Relaxed structures: AlN

In AlN, a fraction x of the Al atoms was replaced by In. Every composition used one cell of 8 atoms with 4 of these sites, and the atoms and the lattice relaxed.

AlIn3N4 (P3m1), relaxed in PBE (GPAW):
{"group": "P3m1", "cell": {"a": 3.457, "c": 11.293}, "sites": [["Al", "1b", "1/3", "2/3", 0.0038], ["In", "1b", "1/3", "2/3", 0.5008], ["In", "1c", "2/3", "1/3", 0.2393], ["In", "1c", "2/3", "1/3", 0.7628], ["N", "1b", "1/3", "2/3", 0.1707], ["N", "1b", "1/3", "2/3", 0.6931], ["N", "1c", "2/3", "1/3", 0.4316], ["N", "1c", "2/3", "1/3", 0.958]]}
